Relaxed structures: Sc5Co4Pd

Biaxial strain was applied to Sc5Co4Pd in the (001) plane. Positive strain is tensile. Indices refer to the conventional cell of the ordered crystal (P4/mmm). The atoms and the rest of the lattice relaxed, so that the only stress is the imposed one.

Sc5Co4Pd (P4/mmm), relaxed in r2SCAN (VASP):
{"group": "P4/mmm", "cell": {"a": 3.093, "c": 16.235}, "sites": [["Co", "2h", 0.5, 0.5, 0.0966], ["Co", "2h", 0.5, 0.5, 0.2915], ["Pd", "1d", 0.5, 0.5, 0.5], ["Sc", "1a", 0, 0, 0], ["Sc", "2g", 0, 0, 0.1929], ["Sc", "2g", 0, 0, 0.3867]]}

Sc5Co4Pd (P4/mmm), relaxed in PBEsol (VASP):
{"group": "P4/mmm", "cell": {"a": 3.065, "c": 16.048}, "sites": [["Co", "2h", 0.5, 0.5, 0.0968], ["Co", "2h", 0.5, 0.5, 0.292], ["Pd", "1d", 0.5, 0.5, 0.5], ["Sc", "1a", 0, 0, 0], ["Sc", "2g", 0, 0, 0.193], ["Sc", "2g", 0, 0, 0.3867]]}

Sc5Co4Pd (P4/mmm), relaxed in N12 (VASP):
{"group": "P4/mmm", "cell": {"a": 3.069, "c": 16.06}, "sites": [["Co", "2h", 0.5, 0.5, 0.0968], ["Co", "2h", 0.5, 0.5, 0.292], ["Pd", "1d", 0.5, 0.5, 0.5], ["Sc", "1a", 0, 0, 0], ["Sc", "2g", 0, 0, 0.1928], ["Sc", "2g", 0, 0, 0.386]]}

Sc5Co4Pd (P4/mmm), -1% biaxial strain in the (001) plane, relaxed in r2SCAN (VASP):
{"group": "P4/mmm", "cell": {"a": 3.062, "c": 16.367}, "sites": [["Co", "2h", 0.5, 0.5, 0.0964], ["Co", "2h", 0.5, 0.5, 0.2908], ["Pd", "1d", 0.5, 0.5, 0.5], ["Sc", "1a", 0, 0, 0], ["Sc", "2g", 0, 0, 0.1925], ["Sc", "2g", 0, 0, 0.386]]}

Sc5Co4Pd (P4/mmm), -1% biaxial strain in the (001) plane, relaxed in PBEsol (VASP):
{"group": "P4/mmm", "cell": {"a": 3.035, "c": 16.193}, "sites": [["Co", "2h", 0.5, 0.5, 0.0965], ["Co", "2h", 0.5, 0.5, 0.2912], ["Pd", "1d", 0.5, 0.5, 0.5], ["Sc", "1a", 0, 0, 0], ["Sc", "2g", 0, 0, 0.1925], ["Sc", "2g", 0, 0, 0.3859]]}

Sc5Co4Pd (P4/mmm), -1% biaxial strain in the (001) plane, relaxed in N12 (VASP):
{"group": "P4/mmm", "cell": {"a": 3.038, "c": 16.205}, "sites": [["Co", "2h", 0.5, 0.5, 0.0965], ["Co", "2h", 0.5, 0.5, 0.2911], ["Pd", "1d", 0.5, 0.5, 0.5], ["Sc", "1a", 0, 0, 0], ["Sc", "2g", 0, 0, 0.1922], ["Sc", "2g", 0, 0, 0.3852]]}

Sc5Co4Pd (P4/mmm), -2% biaxial strain in the (001) plane, relaxed in r2SCAN (VASP):
{"group": "P4/mmm", "cell": {"a": 3.031, "c": 16.496}, "sites": [["Co", "2h", 0.5, 0.5, 0.0962], ["Co", "2h", 0.5, 0.5, 0.2903], ["Pd", "1d", 0.5, 0.5, 0.5], ["Sc", "1a", 0, 0, 0], ["Sc", "2g", 0, 0, 0.1921], ["Sc", "2g", 0, 0, 0.3854]]}

Sc5Co4Pd (P4/mmm), -2% biaxial strain in the (001) plane, relaxed in PBEsol (VASP):
{"group": "P4/mmm", "cell": {"a": 3.004, "c": 16.33}, "sites": [["Co", "2h", 0.5, 0.5, 0.0964], ["Co", "2h", 0.5, 0.5, 0.2907], ["Pd", "1d", 0.5, 0.5, 0.5], ["Sc", "1a", 0, 0, 0], ["Sc", "2g", 0, 0, 0.1922], ["Sc", "2g", 0, 0, 0.3854]]}

Sc5Co4Pd (P4/mmm), -2% biaxial strain in the (001) plane, relaxed in N12 (VASP):
{"group": "P4/mmm", "cell": {"a": 3.007, "c": 16.339}, "sites": [["Co", "2h", 0.5, 0.5, 0.0962], ["Co", "2h", 0.5, 0.5, 0.2905], ["Pd", "1d", 0.5, 0.5, 0.5], ["Sc", "1a", 0, 0, 0], ["Sc", "2g", 0, 0, 0.1918], ["Sc", "2g", 0, 0, 0.3845]]}

Sc5Co4Pd (P4/mmm), -3% biaxial strain in the (001) plane, relaxed in r2SCAN (VASP):
{"group": "P4/mmm", "cell": {"a": 3.0, "c": 16.637}, "sites": [["Co", "2h", 0.5, 0.5, 0.096], ["Co", "2h", 0.5, 0.5, 0.2898], ["Pd", "1d", 0.5, 0.5, 0.5], ["Sc", "1a", 0, 0, 0], ["Sc", "2g", 0, 0, 0.1918], ["Sc", "2g", 0, 0, 0.3849]]}

Sc5Co4Pd (P4/mmm), -3% biaxial strain in the (001) plane, relaxed in PBEsol (VASP):
{"group": "P4/mmm", "cell": {"a": 2.973, "c": 16.476}, "sites": [["Co", "2h", 0.5, 0.5, 0.0962], ["Co", "2h", 0.5, 0.5, 0.2903], ["Pd", "1d", 0.5, 0.5, 0.5], ["Sc", "1a", 0, 0, 0], ["Sc", "2g", 0, 0, 0.192], ["Sc", "2g", 0, 0, 0.3849]]}

Sc5Co4Pd (P4/mmm), -3% biaxial strain in the (001) plane, relaxed in N12 (VASP):
{"group": "P4/mmm", "cell": {"a": 2.976, "c": 16.479}, "sites": [["Co", "2h", 0.5, 0.5, 0.0961], ["Co", "2h", 0.5, 0.5, 0.2901], ["Pd", "1d", 0.5, 0.5, 0.5], ["Sc", "1a", 0, 0, 0], ["Sc", "2g", 0, 0, 0.1916], ["Sc", "2g", 0, 0, 0.3841]]}

Sc5Co4Pd (P4/mmm), -3% biaxial strain in the (001) plane, other dimensions held, relaxed in r2SCAN (VASP):
{"group": "P4/mmm", "cell": {"a": 3.0, "c": 16.235}, "sites": [["Co", "2h", 0.5, 0.5, 0.0962], ["Co", "2h", 0.5, 0.5, 0.2903], ["Pd", "1d", 0.5, 0.5, 0.5], ["Sc", "1a", 0, 0, 0], ["Sc", "2g", 0, 0, 0.1923], ["Sc", "2g", 0, 0, 0.3857]]}

Sc5Co4Pd (P4/mmm), -3% biaxial strain in the (001) plane, other dimensions held, relaxed in PBEsol (VASP):
{"group": "P4/mmm", "cell": {"a": 2.973, "c": 16.048}, "sites": [["Co", "2h", 0.5, 0.5, 0.0964], ["Co", "2h", 0.5, 0.5, 0.2907], ["Pd", "1d", 0.5, 0.5, 0.5], ["Sc", "1a", 0, 0, 0], ["Sc", "2g", 0, 0, 0.1924], ["Sc", "2g", 0, 0, 0.3856]]}

Sc5Co4Pd (P4/mmm), -3% biaxial strain in the (001) plane, other dimensions held, relaxed in N12 (VASP):
{"group": "P4/mmm", "cell": {"a": 2.976, "c": 16.059}, "sites": [["Co", "2h", 0.5, 0.5, 0.0962], ["Co", "2h", 0.5, 0.5, 0.2904], ["Pd", "1d", 0.5, 0.5, 0.5], ["Sc", "1a", 0, 0, 0], ["Sc", "2g", 0, 0, 0.192], ["Sc", "2g", 0, 0, 0.3849]]}
